Monoclinic RbAuSeS2 from first principles

The starting structure is a calculated one, made by putting other elements into a structure from the Materials Project or the Crystallography Open Database and relaxing it with the learned potential PET-OMat.

Structure relaxed by r2SCAN in our DFT code. Relaxed separately: the hybrid HSE06 (our DFT code), PBEsol (our DFT code) and the machine-learned potential PET-MAD-S 1.6+D3(BJ).

Computing times, on virtual CPUs of a shared AMD EPYC server
Method | k-points | One run
r2SCAN (our DFT code) | 5×5×4 | 98 s on 1 CPU
r2SCAN (VASP) | 5×5×4 | not given
PBEsol (our DFT code) | 5×5×4 | 60 s on 1 CPU
MS0 (VASP) | 5×5×4 | not given
r2SCAN+D4 (our DFT code) | 5×5×4 | 41 s on 1 CPU
HSE06 (our DFT code) | 5×5×4 | 50 s on 6 CPUs
sX-LDA (VASP) | 3×3×2 | not given
PET-MAD-S 1.6+D3(BJ) | n/a | under 1 s on 1 CPU
One run is the wall time to compute the 10-atom cell from scratch, at fixed geometry with those k-points, plus any analysis of its bands, orbitals and charges, which differs between methods.

The formation energy's elemental references include the S8 molecule.

The crystal is monoclinic (C2/c). Its primitive cell in fractional coordinates:
a, b, c = 7.122, 7.122, 7.362 Å; α, β, γ = 96.79°, 96.79°, 125.84°
S 0.8356 0.66 0.5777
S 0.1644 0.34 0.4223
S 0.34 0.1644 0.9223
S 0.66 0.8356 0.0777
Se 0.1954 0.8046 0.75
Se 0.8046 0.1954 0.25
Rb 0.8577 0.1423 0.75
Rb 0.1423 0.8577 0.25
Au 0.5796 0.4204 0.75
Au 0.4204 0.5796 0.25

Property | r2SCAN | HSE06 | PBEsol | PET-MAD-S 1.6+D3(BJ)
Band gap (eV) | 1.85 | 2.63 | 1.28 | n/a
Formation energy (eV/atom) | −0.564 | −0.514 | −0.457 | −0.583
Volume per atom (Å³) | 29.23 | 31.76 | 26.91 | 27.55
Bulk modulus (GPa) | n/a | n/a | 15 | 17
Harmonic-mean electron mass (m_e) | 0.611 | n/a | 0.478 | n/a
Harmonic-mean hole mass (m_e) | 1.36 | n/a | n/a | n/a

In r2SCAN the gap is indirect; the valence edge is mainly Se p and S p.

At 0 K, PBEsol finds no imaginary vibration at the zone centre.